Relaxed structures: Rh

Films of Rh with (110) faces were cut to different thicknesses. Each has the bulk's composition, and bare surfaces. The in-plane lattice was held at the bulk's, and all atoms relaxed.

The (110) surface of Rh (Fm-3m), 5.3 Å film, relaxed in PBEsol (VASP):
4
Lattice="2.6725 0 0 0 3.7795 0 0 0 17.0087" pbc="T T F"
Rh 1.336 1.89 6.627
Rh 0 0 7.775
Rh 1.336 1.89 9.233
Rh 0 0 10.381

The (110) surface of Rh (Fm-3m), 8.0 Å film, relaxed in PBEsol (VASP):
6
Lattice="2.6725 0 0 0 3.7795 0 0 0 19.6812" pbc="T T F"
Rh 1.336 1.89 6.626
Rh 0 0 7.833
Rh 1.336 1.89 9.167
Rh 0 0 10.514
Rh 1.336 1.89 11.848
Rh 0 0 13.055

The (110) surface of Rh (Fm-3m), 10.7 Å film, relaxed in PBEsol (VASP):
8
Lattice="2.6725 0 0 0 3.7795 0 0 0 22.3537" pbc="T T F"
Rh 1.336 1.89 6.619
Rh 0 0 7.814
Rh 1.336 1.89 9.185
Rh 0 0 10.536
Rh 1.336 1.89 11.818
Rh 0 0 13.169
Rh 1.336 1.89 14.54
Rh 0 0 15.734

The (110) surface of Rh (Fm-3m), 13.4 Å film, relaxed in PBEsol (VASP):
10
Lattice="2.6725 0 0 0 3.7795 0 0 0 25.0262" pbc="T T F"
Rh 1.336 1.89 6.612
Rh 0 0 7.802
Rh 1.336 1.89 9.183
Rh 0 0 10.523
Rh 1.336 1.89 11.836
Rh 0 0 13.191
Rh 1.336 1.89 14.503
Rh 0 0 15.843
Rh 1.336 1.89 17.224
Rh 0 0 18.414
